Relaxed structures: W2Ge3

One point defect at a time was put into W2Ge3: Ge vacancy (14-fold site); W vacancy; Ge-on-W antisite. The perfect cell has 25 atoms. Its lattice was held, and the atoms relaxed.

W2Ge3 (I4/mmm), relaxed in PBEsol (Quantum ESPRESSO):
{"group": "I4/mmm", "cell": {"a": 3.233, "c": 14.297}, "sites": [["Ge", "2a", 0, 0, 0], ["Ge", "4e", 0, 0, 0.1973], ["W", "4e", 0, 0, 0.3975]]}

A neutral Ge vacancy (14-fold site) in W2Ge3 (I4/mmm), 25-atom cell, relaxed in PBEsol (Quantum ESPRESSO):
{"group": "I4", "cell": {"a": 7.23, "c": 14.297}, "sites": [["Ge", "2a", 0, 0, 0.603], ["Ge", "2a", 0, 0, 0.815], ["Ge", "8c", 0.0936, 0.7095, 0.0999], ["Ge", "8c", 0.1016, 0.7023, 0.298], ["Ge", "8c", 0.1113, 0.6981, 0.4983], ["W", "2a", 0, 0, 0.2006], ["W", "2a", 0, 0, 0.4067], ["W", "8c", 0.0986, 0.7055, 0.7], ["W", "8c", 0.1028, 0.6823, 0.8981]]}

A neutral W vacancy in W2Ge3 (I4/mmm), 25-atom cell, relaxed in PBEsol (Quantum ESPRESSO):
{"group": "I4", "cell": {"a": 7.23, "c": 14.297}, "sites": [["Ge", "2a", 0, 0, 0.5963], ["Ge", "2a", 0, 0, 0.7991], ["Ge", "2a", 0, 0, 0.9964], ["Ge", "8c", 0.0942, 0.6951, 0.4972], ["Ge", "8c", 0.0953, 0.7131, 0.1072], ["Ge", "8c", 0.0978, 0.6978, 0.3009], ["W", "2a", 0, 0, 0.4049], ["W", "8c", 0.0922, 0.7043, 0.6953], ["W", "8c", 0.1041, 0.7046, 0.9008]]}

A neutral Ge-on-W antisite in W2Ge3 (I4/mmm), 25-atom cell, relaxed in PBEsol (Quantum ESPRESSO):
{"group": "I4", "cell": {"a": 7.23, "c": 14.297}, "sites": [["Ge", "2a", 0, 0, 0.1965], ["Ge", "2a", 0, 0, 0.5988], ["Ge", "2a", 0, 0, 0.7991], ["Ge", "2a", 0, 0, 0.9911], ["Ge", "8c", 0.0982, 0.6985, 0.4975], ["Ge", "8c", 0.1019, 0.692, 0.1016], ["Ge", "8c", 0.1038, 0.6853, 0.3037], ["W", "2a", 0, 0, 0.407], ["W", "8c", 0.1004, 0.7027, 0.6948], ["W", "8c", 0.1056, 0.7008, 0.9042]]}
